Crystal record: HgMg4S5 (I-4)

HgMg4S5 was built from HgZn4S5 (I-4; itself made from ZnS by substitution) by replacing Zn by Mg.

Method
VASP relaxed the cell in HSE06, with PBE PAW potentials (Mg, S, Hg), a 450 eV cutoff, Gaussian smearing of 0.02 eV, 25% exact exchange screened at 0.2 1/Å, and energies, forces and stresses corrected to twice the k-points along each axis by r2SCAN's change. That geometry also served for rSCAN (GPAW). A copy was also relaxed with r2SCAN (VASP) and the machine-learned potential PET-OMat-S+D3(BJ).

Computing times, on virtual CPUs of a shared Intel Xeon server
Method | k-points | One run
HSE06 (VASP) | 3×3×3 | not given
r2SCAN (VASP) | 6×6×6 | not given
rMGGAC (VASP) | 6×6×6 | not given
rSCAN (GPAW) | 6×6×6 | 14 min on 8 CPUs
DSH (VASP) | 3×3×3 | not given
PET-OMat-S+D3(BJ) | n/a | under 1 s on 1 CPU
One run is the wall time to compute the 10-atom cell from scratch, at fixed geometry with those k-points, plus any analysis of its bands, orbitals and charges, which differs between methods. One run of DSH (VASP) leaves out the run for its permittivity. Semilocal runs correct the energies, forces and stresses of HSE06 (VASP) for a coarse k-mesh, and a single run's time leaves them out.

Spin-orbit coupling is left out of the properties listed below, though the crystal holds Hg. The formation energy's elemental references include the S8 molecule. The HSE06 k-mesh is coarse, which can put its gap about 0.05 eV off.

Structure
Tetragonal, I-4 (No. 82), with a = 9.022 Å, c = 5.710 Å
S 8g (0.293, 0.396, 0.239), 2d (1/2, 0, 1/4)
Mg 8g (0.401, 0.198, 0.001)
Hg 2a (0, 0, 0)

Mg has 4 S at 2.45 Å; Hg has 4 S at 2.57 Å.

Properties
Property | HSE06 | r2SCAN | PET-OMat-S+D3(BJ) | rSCAN
Band gap (eV) | 3.45 | 2.88 | n/a | 2.92
Formation energy (eV/atom) | −1.280 | −1.361 | −1.240 | n/a
Volume per atom (Å³) | 23.24 | 23.20 | 22.91 | n/a
Bulk modulus (GPa) | n/a | n/a | 59 | n/a
Harmonic-mean electron mass (m_e) | 0.282 | 0.315 | n/a | n/a
Harmonic-mean hole mass (m_e) | 0.68 | 0.72 | n/a | n/a

In HSE06 the gap is direct; the valence edge is mainly S p; the conduction edge is mainly S s and Hg s.

Stability
At 0 K, PET-OMat-S+D3(BJ) finds no imaginary vibration in a supercell of 80 atoms.